Computed properties of Li6Mg5Al (P3m1)

This crystal was derived from Li6In5Ga (P3m1; itself made from LiIn by substitution) by replacing Ga by Al, then replacing In by Mg.

Method
The geometry is from PBE (VASP, 520 eV cutoff) under symmetry constraints. Values from the machine-learned potential PET-MAD-S 1.6 follow a separate relaxation.

Computing times, on virtual CPUs of a shared server
Method | k-points | One run
PBE (VASP) | 8×8×3 | 85 s on 1 CPU
PET-MAD-S 1.6 | n/a | under 1 s on 1 CPU
One run is the wall time to compute the 12-atom cell from scratch, at fixed geometry with those k-points, plus any analysis of its bands, orbitals and charges, which differs between methods.

The density of states is a broadened average over interpolated bands, and can be 20% or more from the value at the Fermi level itself.

Properties
Formation energy (eV/atom): PBE gives −0.069, PET-MAD-S 1.6 gives −0.057
Volume per atom (Å³): PBE gives 19.99, PET-MAD-S 1.6 gives 20.15
Bulk modulus (GPa): PET-MAD-S 1.6 gives 29
Density of states within 0.4 eV of E_F (states/eV per atom): PBE gives 0.35

It has no band gap in PBE, and the states at the Fermi level are mainly Mg p and Li p.

Stability
At 0 K, PET-MAD-S 1.6 finds no imaginary vibration in a supercell of 48 atoms.

Structure
The crystal is trigonal, P3m1 (No. 156), with a = 4.817 Å, c = 11.936 Å. Its sites are Li 1b (1/3, 2/3, 0.8411), 1a (0, 0, 0.7602), 1a (0, 0, 0.4967), 1c (2/3, 1/3, 0.4143), 1c (2/3, 1/3, 0.1610), 1b (1/3, 2/3, 0.0779); Al 1a (0, 0, 0.9985); Mg 1c (2/3, 1/3, 0.9234), 1c (2/3, 1/3, 0.6683), 1b (1/3, 2/3, 0.5853), 1b (1/3, 2/3, 0.3345), 1a (0, 0, 0.2388).